Crystal record: VRuGe (P-6m2)

VRuGe was modelled from NbRuGe (P-6m2) by replacing Nb by V.

How was it computed?
Our DFT code relaxed the cell in r2SCAN, with our DFT code's soft PAW datasets, plane waves to 500 eV, Gaussian smearing of 0.1 eV. A copy was also relaxed with PBEsol (our DFT code).

Computing times, on virtual CPUs of a shared AMD EPYC server
Method | k-points | One run
r2SCAN (our DFT code) | 10×10×13 | 28 s on 1 CPU
PBEsol (our DFT code) | 10×10×13 | 18 s on 1 CPU
SCAN (GPAW) | 10×10×13 | not given
HSE06 (our DFT code) | 8×8×11 | 44 s on 2 CPUs
HSE12s (our DFT code) | 8×8×11 | 50 s on 2 CPUs
RPA@r2SCAN (VASP) | n/a | not given
One run is the wall time to compute the 3-atom cell from scratch, at fixed geometry with those k-points, plus any analysis of its bands, orbitals and charges, which differs between methods. The RPA's time for a cell covers about twenty starts of its program, on the primitive cell and several k-meshes, which count as one run.

The plasma energy is the unscreened one, from the bands' slopes on the Fermi surface, which was sampled on a fine grid of its own, and not on the k-mesh. It is not the plasmon's energy, which is shifted by transitions between bands. Among metals that have been measured, Drude fits to optical data mostly come within 10% of such values for simple and noble metals. They are up to about 40% lower for transition metals and their compounds, and lower still for strongly correlated ones. The mean over directions is a root mean square. The resistivity is only the part that phonons cause in a perfect, ordered crystal, by the Boltzmann equation with harmonic phonons and no thermal expansion. In tests, half of 74 compounds measured 1.1 to 2 times r2SCAN's value, or 1.2 to 2.1 times PBEsol's, in part from their defects. A quarter measured more, carbides often several times as much, and a few about a third less than was computed. With a mean free path under about 3 nm a real metal's resistivity begins to saturate. That is left out, and may be why PBEsol puts titanium's and vanadium's about 25% high. The mean over directions is the inverse of the mean conductivity, and is near a polycrystal's value.

Where are the atoms?
data_VRuGe
_symmetry_space_group_name_H-M 'P-6m2'
_symmetry_Int_Tables_number 187
_cell_length_a 4.164
_cell_length_b 4.164
_cell_length_c 2.788
_cell_angle_alpha 90
_cell_angle_beta 90
_cell_angle_gamma 120
loop_
_atom_site_label
_atom_site_fract_x
_atom_site_fract_y
_atom_site_fract_z
Ge1 0.6667 0.3333 0.5
V1 0 0 0
Ru1 0.3333 0.6667 0.5

What is known of its stability?
At 0 K, PBEsol finds no imaginary vibration in a supercell of 240 atoms. The RPA's numerical error is about 5 meV per atom in a crystal with a clear gap and 15 in one without, or at times three times that, so it doesn't resolve smaller differences. In RPA@r2SCAN (VASP), at the r2SCAN geometry, this crystal's formation energy from the elements is −0.254 eV/atom.

What does the calculation predict?
Property | Method and value
Formation energy (eV/atom) | r2SCAN gives −0.238, PBEsol gives −0.267
Volume per atom (Å³) | r2SCAN gives 13.96, PBEsol gives 13.76
Resistivity from phonons at 300 K (mean over directions), in μΩ cm | PBEsol gives 42.7
Drude plasma energy (mean over directions), in eV | r2SCAN gives 5.20, PBEsol gives 5.18

It has no band gap in r2SCAN, and the states at the Fermi level are mainly V d and Ru d. It has none in HSE06 or HSE12s either.